Relaxed structures: NiAl2

Shear strain was applied to NiAl2 between [010] and [001]. The strain is the decrease of the right angle between them, in hundredths of a radian. Indices refer to the conventional cell of the ordered crystal (Immm). On the tetragonal axes of the simpler crystal in which Al and Ni aren't told apart, [001] is of the type <001> and [010] is of the type <100>. Only the atoms relaxed in the strained cells.

NiAl2 (Immm), +1.2% shear strain between [010] and [001], relaxed in PBE (VASP):
{"group": "C2/m", "cell": {"a": 8.599, "b": 3.108, "c": 3.263, "beta": 111.61}, "sites": [["Al", "4i", 0.1585, 0.5, 0.6602], ["Ni", "2a", 0, 0, 0]]}

NiAl2 (Immm), +2.4% shear strain between [010] and [001], relaxed in PBE (VASP):
{"group": "C2/m", "cell": {"a": 8.563, "b": 3.108, "c": 3.263, "beta": 111.02}, "sites": [["Al", "4i", 0.1585, 0.5, 0.6618], ["Ni", "2a", 0, 0, 0]]}

NiAl2 (Immm), +3.6% shear strain between [010] and [001], relaxed in PBE (VASP):
{"group": "C2/m", "cell": {"a": 8.527, "b": 3.108, "c": 3.263, "beta": 110.43}, "sites": [["Al", "4i", 0.1585, 0.5, 0.6635], ["Ni", "2a", 0, 0, 0]]}
